Relaxed structures: InGa2AlO6

Hydrostatic pressure was applied to InGa2AlO6. The atoms and the lattice relaxed at each pressure.

InGa2AlO6 (R-3), relaxed in PBEsol (our DFT code):
{"group": "R-3", "cell": {"a": 5.17, "c": 13.673}, "sites": [["Al", "3b", 0, 0, 0.5], ["Ga", "6c", 0, 0, 0.2984], ["In", "3a", 0, 0, 0], ["O", "18f", 0.0089, 0.7124, 0.4128]]}

InGa2AlO6 (R-3), relaxed in LDA (VASP):
{"group": "R-3", "cell": {"a": 5.133, "c": 13.529}, "sites": [["Al", "3b", 0, 0, 0.5], ["Ga", "6c", 0, 0, 0.2977], ["In", "3a", 0, 0, 0], ["O", "18f", 0.0088, 0.2961, 0.4129]]}

InGa2AlO6 (R-3), at 2.5 GPa, relaxed in r2SCAN (our DFT code):
{"group": "R-3", "cell": {"a": 5.145, "c": 13.551}, "sites": [["Al", "3b", 0, 0, 0.5], ["Ga", "6c", 0, 0, 0.2972], ["In", "3a", 0, 0, 0], ["O", "18f", 0.0092, 0.297, 0.4132]]}

InGa2AlO6 (R-3), at 2.5 GPa, relaxed in PBEsol (our DFT code):
{"group": "R-3", "cell": {"a": 5.152, "c": 13.578}, "sites": [["Al", "3b", 0, 0, 0.5], ["Ga", "6c", 0, 0, 0.2978], ["In", "3a", 0, 0, 0], ["O", "18f", 0.0085, 0.7118, 0.4132]]}

InGa2AlO6 (R-3), at 2.5 GPa, relaxed in MS-B86bl (VASP):
{"group": "R-3", "cell": {"a": 5.182, "c": 13.711}, "sites": [["Al", "3b", 0, 0, 0.5], ["Ga", "6c", 0, 0, 0.2965], ["In", "3a", 0, 0, 0], ["O", "18f", 0.0098, 0.2977, 0.4133]]}

InGa2AlO6 (R-3), at 5 GPa, relaxed in r2SCAN (our DFT code):
{"group": "R-3", "cell": {"a": 5.129, "c": 13.467}, "sites": [["Al", "3b", 0, 0, 0.5], ["Ga", "6c", 0, 0, 0.2968], ["In", "3a", 0, 0, 0], ["O", "18f", 0.0088, 0.2972, 0.4135]]}

InGa2AlO6 (R-3), at 5 GPa, relaxed in PBEsol (our DFT code):
{"group": "R-3", "cell": {"a": 5.135, "c": 13.488}, "sites": [["Al", "3b", 0, 0, 0.5], ["Ga", "6c", 0, 0, 0.2972], ["In", "3a", 0, 0, 0], ["O", "18f", 0.0081, 0.2968, 0.4135]]}

InGa2AlO6 (R-3), at 5 GPa, relaxed in MS-B86bl (VASP):
{"group": "R-3", "cell": {"a": 5.161, "c": 13.632}, "sites": [["Al", "3b", 0, 0, 0.5], ["Ga", "6c", 0, 0, 0.2968], ["In", "3a", 0, 0, 0], ["O", "18f", 0.0095, 0.7117, 0.4136]]}

InGa2AlO6 (R-3), at 10 GPa, relaxed in r2SCAN (our DFT code):
{"group": "R-3", "cell": {"a": 5.099, "c": 13.314}, "sites": [["Al", "3b", 0, 0, 0.5], ["Ga", "6c", 0, 0, 0.2959], ["In", "3a", 0, 0, 0], ["O", "18f", 0.0082, 0.2974, 0.414]]}

InGa2AlO6 (R-3), at 10 GPa, relaxed in PBEsol (our DFT code):
{"group": "R-3", "cell": {"a": 5.104, "c": 13.321}, "sites": [["Al", "3b", 0, 0, 0.5], ["Ga", "6c", 0, 0, 0.2962], ["In", "3a", 0, 0, 0], ["O", "18f", 0.0075, 0.2972, 0.4142]]}

InGa2AlO6 (R-3), at 10 GPa, relaxed in LDA (VASP):
{"group": "R-3", "cell": {"a": 5.073, "c": 13.198}, "sites": [["Al", "3b", 0, 0, 0.5], ["Ga", "6c", 0, 0, 0.2956], ["In", "3a", 0, 0, 0], ["O", "18f", 0.0076, 0.7107, 0.4141]]}

InGa2AlO6 (R-3), at 10 GPa, relaxed in MS-B86bl (VASP):
{"group": "R-3", "cell": {"a": 5.131, "c": 13.425}, "sites": [["Al", "3b", 0, 0, 0.5], ["Ga", "6c", 0, 0, 0.2941], ["In", "3a", 0, 0, 0], ["O", "18f", 0.0084, 0.7104, 0.4143]]}
